Relaxed structures: La2Ni3

A uniaxial stress strained La2Ni3 along [001]. Positive strain is tensile. The atoms and the rest of the lattice relaxed, so that the only stress is the imposed one.

La2Ni3 (Cmce), relaxed in r2SCAN (VASP):
{"group": "Cmce", "cell": {"a": 4.966, "b": 9.571, "c": 7.961}, "sites": [["La", "8f", 0, 0.154, 0.595], ["Ni", "4a", 0, 0, 0], ["Ni", "8e", 0.25, 0.0894, 0.25]]}

La2Ni3 (Cmce), relaxed in LDA (CP2K):
{"group": "Cmce", "cell": {"a": 4.865, "b": 9.623, "c": 7.645}, "sites": [["La", "8f", 0, 0.1541, 0.5942], ["Ni", "4a", 0, 0, 0], ["Ni", "8e", 0.25, 0.0908, 0.25]]}

La2Ni3 (Cmce), -1% uniaxial strain along [001], relaxed in r2SCAN (VASP):
{"group": "Cmce", "cell": {"a": 4.974, "b": 9.642, "c": 7.881}, "sites": [["La", "8f", 0, 0.1535, 0.5946], ["Ni", "4a", 0, 0, 0], ["Ni", "8e", 0.25, 0.0906, 0.25]]}

La2Ni3 (Cmce), -1% uniaxial strain along [001], relaxed in PBEsol (Quantum ESPRESSO):
{"group": "Cmce", "cell": {"a": 4.958, "b": 9.62, "c": 7.692}, "sites": [["La", "8f", 0, 0.1534, 0.5944], ["Ni", "4a", 0, 0, 0], ["Ni", "8e", 0.25, 0.0928, 0.25]]}

La2Ni3 (Cmce), -1% uniaxial strain along [001], relaxed in LDA (CP2K):
{"group": "Cmce", "cell": {"a": 4.878, "b": 9.684, "c": 7.569}, "sites": [["La", "8f", 0, 0.1537, 0.5941], ["Ni", "4a", 0, 0, 0], ["Ni", "8e", 0.25, 0.0919, 0.25]]}

La2Ni3 (Cmce), +1% uniaxial strain along [001], relaxed in r2SCAN (VASP):
{"group": "Cmce", "cell": {"a": 4.96, "b": 9.502, "c": 8.04}, "sites": [["La", "8f", 0, 0.1546, 0.5953], ["Ni", "4a", 0, 0, 0], ["Ni", "8e", 0.25, 0.0882, 0.25]]}

La2Ni3 (Cmce), +1% uniaxial strain along [001], relaxed in PBEsol (Quantum ESPRESSO):
{"group": "Cmce", "cell": {"a": 4.936, "b": 9.489, "c": 7.847}, "sites": [["La", "8f", 0, 0.1543, 0.5947], ["Ni", "4a", 0, 0, 0], ["Ni", "8e", 0.25, 0.0905, 0.25]]}

La2Ni3 (Cmce), +1% uniaxial strain along [001], relaxed in LDA (CP2K):
{"group": "Cmce", "cell": {"a": 4.854, "b": 9.563, "c": 7.722}, "sites": [["La", "8f", 0, 0.1545, 0.5944], ["Ni", "4a", 0, 0, 0], ["Ni", "8e", 0.25, 0.0898, 0.25]]}

La2Ni3 (Cmce), +2% uniaxial strain along [001], relaxed in r2SCAN (VASP):
{"group": "Cmce", "cell": {"a": 4.954, "b": 9.434, "c": 8.12}, "sites": [["La", "8f", 0, 0.1552, 0.5957], ["Ni", "4a", 0, 0, 0], ["Ni", "8e", 0.25, 0.087, 0.25]]}

La2Ni3 (Cmce), +2% uniaxial strain along [001], relaxed in PBEsol (Quantum ESPRESSO):
{"group": "Cmce", "cell": {"a": 4.927, "b": 9.425, "c": 7.925}, "sites": [["La", "8f", 0, 0.1548, 0.5949], ["Ni", "4a", 0, 0, 0], ["Ni", "8e", 0.25, 0.0894, 0.25]]}

La2Ni3 (Cmce), +2% uniaxial strain along [001], relaxed in LDA (CP2K):
{"group": "Cmce", "cell": {"a": 4.843, "b": 9.503, "c": 7.798}, "sites": [["La", "8f", 0, 0.1549, 0.5946], ["Ni", "4a", 0, 0, 0], ["Ni", "8e", 0.25, 0.0888, 0.25]]}

La2Ni3 (Cmce), +2% uniaxial strain along [001], other dimensions held, relaxed in r2SCAN (VASP):
{"group": "Cmce", "cell": {"a": 4.965, "b": 9.575, "c": 8.12}, "sites": [["La", "8f", 0, 0.1543, 0.5954], ["Ni", "4a", 0, 0, 0], ["Ni", "8e", 0.25, 0.087, 0.25]]}

La2Ni3 (Cmce), +2% uniaxial strain along [001], other dimensions held, relaxed in PBEsol (Quantum ESPRESSO):
{"group": "Cmce", "cell": {"a": 4.945, "b": 9.548, "c": 7.925}, "sites": [["La", "8f", 0, 0.1541, 0.5947], ["Ni", "4a", 0, 0, 0], ["Ni", "8e", 0.25, 0.0894, 0.25]]}

La2Ni3 (Cmce), +2% uniaxial strain along [001], other dimensions held, relaxed in LDA (CP2K):
{"group": "Cmce", "cell": {"a": 4.866, "b": 9.623, "c": 7.798}, "sites": [["La", "8f", 0, 0.1544, 0.5942], ["Ni", "4a", 0, 0, 0], ["Ni", "8e", 0.25, 0.0885, 0.25]]}
